Relaxed structures: Pd5AuIn2

In Pd5AuIn2, a fraction x of the In atoms was replaced by Bi. Every composition used one cell of 16 atoms with 4 of these sites, and the atoms and the lattice relaxed.

Pd5AuIn2 (I4/mmm), relaxed in PBEsol (VASP):
{"group": "I4/mmm", "cell": {"a": 5.74, "c": 7.756}, "sites": [["Au", "2b", 0, 0, 0.5], ["In", "4c", 0, 0.5, 0], ["Pd", "2a", 0, 0, 0], ["Pd", "8f", 0.25, 0.25, 0.25]]}

Pd10Au2In3Bi (Pmmm), relaxed in PBEsol (VASP):
{"group": "Pmmm", "cell": {"a": 5.735, "b": 5.782, "c": 7.836}, "sites": [["Au", "1c", 0, 0, 0.5], ["Au", "1f", 0.5, 0.5, 0], ["Bi", "1b", 0.5, 0, 0], ["In", "1d", 0.5, 0, 0.5], ["In", "1e", 0, 0.5, 0], ["In", "1g", 0, 0.5, 0.5], ["Pd", "8A", 0.2479, 0.2526, 0.2528], ["Pd", "1a", 0, 0, 0], ["Pd", "1h", 0.5, 0.5, 0.5]]}

Pd5AuInBi (Immm), relaxed in r2SCAN (VASP):
{"group": "Immm", "cell": {"a": 5.809, "b": 5.909, "c": 7.946}, "sites": [["Au", "2c", 0, 0, 0.5], ["Bi", "2b", 0, 0.5, 0.5], ["In", "2d", 0, 0.5, 0], ["Pd", "2a", 0, 0, 0], ["Pd", "8k", 0.25, 0.25, 0.25]]}

Pd5AuInBi (Immm), relaxed in PBEsol (VASP):
{"group": "Immm", "cell": {"a": 5.754, "b": 5.841, "c": 7.886}, "sites": [["Au", "2c", 0, 0, 0.5], ["Bi", "2b", 0, 0.5, 0.5], ["In", "2d", 0, 0.5, 0], ["Pd", "2a", 0, 0, 0], ["Pd", "8k", 0.25, 0.25, 0.25]]}

Pd10Au2InBi3 (Pmmm), relaxed in PBEsol (VASP):
{"group": "Pmmm", "cell": {"a": 5.844, "b": 5.883, "c": 7.89}, "sites": [["Au", "1c", 0, 0, 0.5], ["Au", "1f", 0.5, 0.5, 0], ["Bi", "1b", 0.5, 0, 0], ["Bi", "1e", 0, 0.5, 0], ["Bi", "1g", 0, 0.5, 0.5], ["In", "1d", 0.5, 0, 0.5], ["Pd", "8A", 0.2548, 0.2453, 0.255], ["Pd", "1a", 0, 0, 0], ["Pd", "1h", 0.5, 0.5, 0.5]]}

Pd5AuBi2 (I4/mmm), relaxed in r2SCAN (VASP):
{"group": "I4/mmm", "cell": {"a": 5.928, "c": 8.141}, "sites": [["Au", "2b", 0, 0, 0.5], ["Bi", "4c", 0, 0.5, 0], ["Pd", "2a", 0, 0, 0], ["Pd", "8f", 0.25, 0.25, 0.25]]}

Pd5AuBi2 (I4/mmm), relaxed in PBEsol (VASP):
{"group": "I4/mmm", "cell": {"a": 5.858, "c": 8.083}, "sites": [["Au", "2b", 0, 0, 0.5], ["Bi", "4c", 0, 0.5, 0], ["Pd", "2a", 0, 0, 0], ["Pd", "8f", 0.25, 0.25, 0.25]]}
